Ta2Rh2CuAu (P4mm)

This crystal was derived from NbRhAu (I4mm) by replacing Nb by Ta, then making a 1 + 1 superlattice of Au and Cu (001) planes.

Structure relaxed by r2SCAN in the program VASP. Relaxed separately: PBEsol (VASP) and the machine-learned potential PET-OMAD-S.

Computing times, on virtual CPUs of a shared AMD EPYC server
Method | k-points | One run
r2SCAN (VASP) | 11×11×4 | not given
r2SCAN (GPAW) | 11×11×4 | 3.5 min on 8 CPUs
PBEsol (VASP) | 11×11×4 | not given
mBEEF (VASP) | 11×11×4 | not given
PET-OMAD-S | n/a | under 1 s on 1 CPU
One run is the wall time to compute the 6-atom cell from scratch, at fixed geometry with those k-points, plus any analysis of its bands, orbitals and charges, which differs between methods.

The density of states is a broadened average over interpolated bands, and can be 20% or more from the value at the Fermi level itself.

The crystal is tetragonal (P4mm). Its primitive cell in extended XYZ format, in Å:
6
Lattice="3.3223 0 0 0 3.3223 0 0 0 8.4307" pbc="T T T"
Ta 1.661 1.661 4.101
Ta 0 0 0.048
Rh 1.661 1.661 1.361
Rh 0 0 5.317
Cu 0 0 2.692
Au 1.661 1.661 6.948

Formation energy (eV/atom): r2SCAN gives −0.343, PBEsol gives −0.319, PET-OMAD-S gives −0.354
Volume per atom (Å³): r2SCAN gives 15.51, PBEsol gives 15.22, PET-OMAD-S gives 15.12
Density of states within 0.4 eV of E_F (states/eV per atom): r2SCAN gives 0.56, PBEsol gives 0.62

It has no band gap in r2SCAN, and the states at the Fermi level are mainly Ta d and Rh d.

At 0 K, PET-OMAD-S finds almost no stiffness against one strain.